Relaxed structures: BN

One point defect at a time was put into BN: B vacancy (site 2 of 2); N vacancy (site 1 of 2). The perfect cell has 48 atoms. Its lattice was held, and the atoms relaxed.

A neutral B vacancy (site 2 of 2) in BN (P-6m2), 48-atom cell, spin-polarized, relaxed in r2SCAN+rVV10:
{"group": "R32", "cell": {"a": 8.661, "c": 19.521}, "sites": [["B", "6c", 0, 0, 0.3333], ["B", "9d", 0, 0.5008, 0], ["B", "9e", 0, 0.1668, 0.5], ["B", "9e", 0, 0.6666, 0.5], ["B", "18f", 0.0001, 0.1665, 0.8336], ["B", "18f", 0.0011, 0.4995, 0.6667], ["N", "3b", 0, 0, 0.5], ["N", "6c", 0, 0, 0.1669], ["N", "9d", 0, 0.3348, 0], ["N", "9d", 0, 0.8257, 0], ["N", "9e", 0, 0.4999, 0.5], ["N", "18f", 0, 0.5, 0.1667], ["N", "18f", 0.0001, 0.8337, 0.6667]]}

A neutral N vacancy (site 1 of 2) in BN (P-6m2), 48-atom cell, spin-polarized, relaxed in r2SCAN+rVV10:
{"group": "R32", "cell": {"a": 8.661, "c": 19.521}, "sites": [["B", "3b", 0, 0, 0.5], ["B", "6c", 0, 0, 0.1663], ["B", "9d", 0, 0.1547, 0], ["B", "9d", 0, 0.6653, 0], ["B", "9e", 0, 0.5001, 0.5], ["B", "18f", 0.0001, 0.5, 0.8334], ["B", "18f", 0.0029, 0.1703, 0.6666], ["N", "6c", 0, 0, 0.3334], ["N", "9d", 0, 0.4979, 0], ["N", "9e", 0, 0.3334, 0.5], ["N", "9e", 0, 0.8334, 0.5], ["N", "18f", 0, 0.8333, 0.1671], ["N", "18f", 0.0068, 0.505, 0.6667]]}
